Relaxed structures: Ba3Al2O6

In Ba3Al2O6, every O atom was replaced by S or Se. Each began in the structure of Ba3Al2O6, and the atoms and the lattice relaxed within its symmetry.

Ba3Al2Se6 (I4/mmm), unstable to distortion according to a learned potential, relaxed in r2SCAN (VASP):
{"group": "I4/mmm", "cell": {"a": 4.946, "c": 26.307}, "sites": [["Al", "4e", 0, 0, 0.3895], ["Ba", "2a", 0, 0, 0], ["Ba", "4e", 0, 0, 0.1745], ["Se", "4e", 0, 0, 0.3003], ["Se", "8g", 0, 0.5, 0.0841]]}

Ba3Al2Se6 (I4/mmm), unstable to distortion according to a learned potential, relaxed in PBEsol (VASP):
{"group": "I4/mmm", "cell": {"a": 4.897, "c": 25.988}, "sites": [["Al", "4e", 0, 0, 0.3893], ["Ba", "2a", 0, 0, 0], ["Ba", "4e", 0, 0, 0.1743], ["Se", "4e", 0, 0, 0.2989], ["Se", "8g", 0, 0.5, 0.0837]]}
